Relaxed structures: In4AsP3

In In4AsP3, one P atom in 12 was replaced by Si or Ge. All runs used one cell of 32 atoms, in which the atoms and the lattice relaxed.

Si substituting for P in In4AsP3 (P-43m), 1 in 12, relaxed in PBE (GPAW):
{"group": "I-42m", "cell": {"a": 12.016, "c": 12.029}, "sites": [["As", "8i", 0.2499, 0.2499, 0.9991], ["In", "8i", 0.1221, 0.1221, 0.3722], ["In", "8i", 0.1226, 0.1226, 0.8725], ["In", "16j", 0.1222, 0.3763, 0.6265], ["P", "2a", 0, 0, 0], ["P", "4c", 0, 0.5, 0], ["P", "16j", 0.0008, 0.2509, 0.2488], ["Si", "2b", 0, 0, 0.5]]}

Ge substituting for P in In4AsP3 (P-43m), 1 in 12, relaxed in PBE (GPAW):
{"group": "I-42m", "cell": {"a": 12.028, "c": 12.047}, "sites": [["As", "8i", 0.2497, 0.2497, 0.9994], ["Ge", "2b", 0, 0, 0.5], ["In", "8i", 0.1226, 0.1226, 0.8727], ["In", "8i", 0.1237, 0.1237, 0.3702], ["In", "16j", 0.1219, 0.3763, 0.6263], ["P", "2a", 0, 0, 0], ["P", "4c", 0, 0.5, 0], ["P", "16j", 0.0005, 0.2513, 0.2483]]}
